Ta4Pd5Pt (Cmmm)

Ta4Pd5Pt was built from Ta2Pd3 (I4/mmm) by replacing 16.7% of the Pd by Pt in an ordered pattern.

How was it computed?
The geometry is from r2SCAN (our DFT code, 500 eV cutoff) under symmetry constraints. Values from PBEsol (our DFT code) and the machine-learned potential MACE-MPA-0 follow a separate relaxation.

Computing times, on virtual CPUs of a shared AMD EPYC server
Method | k-points | One run
r2SCAN (our DFT code) | 7×8×7 | 2.2 min on 1 CPU
PBEsol (our DFT code) | 7×8×7 | 57 s on 1 CPU
r2SCAN+SOC (our DFT code) | 7×8×7 | 82 s on 4 CPUs
MACE-MPA-0 | n/a | under 1 s on 1 CPU
One run is the wall time to compute the 10-atom cell from scratch, at fixed geometry with those k-points, plus any analysis of its bands, orbitals and charges, which differs between methods.

The density of states is a broadened average over interpolated bands, and can be 20% or more from the value at the Fermi level itself.

Where are the atoms?
The crystal is orthorhombic (Cmmm). Its primitive cell in extended XYZ format, in Å:
10
Lattice="2.8286 2.8286 0 2.8203 -2.8203 0 -1.4143 -1.4143 -9.9502" pbc="T T T"
Pt 0 0 0
Pd 2.824 0.004 0
Pd 1.414 1.414 -5.999
Pd 1.41 -1.41 -5.995
Pd 2.824 0.004 -3.956
Pd 0 0 -3.952
Ta 1.414 1.414 -2.024
Ta 1.41 -1.41 -2.025
Ta 2.824 0.004 -7.926
Ta 0 0 -7.926

What does the calculation predict?
Formation energy (eV/atom): r2SCAN gives −0.400, PBEsol gives −0.419, MACE-MPA-0 gives −0.404
Volume per atom (Å³): r2SCAN gives 15.88, PBEsol gives 15.58, MACE-MPA-0 gives 16.28
Bulk modulus (GPa): PBEsol gives 224, MACE-MPA-0 gives 196
Density of states within 0.4 eV of E_F (states/eV per atom): r2SCAN gives 0.63, PBEsol gives 0.65

It has no band gap in r2SCAN, and the states at the Fermi level are mainly Ta d and Pd d. VdW-DF2 in the program VASP disagrees on the volume per atom, giving 17.60 Å³. The force field EAM has no result, as it relaxes the crystal to another structure.

What is known of its stability?
At 0 K, r2SCAN finds no imaginary vibration at the zone centre. Its r2SCAN energy of mixing from Ta2Pd3 and Ta2Pt3 in the I4/mmm structure is −29 meV/atom.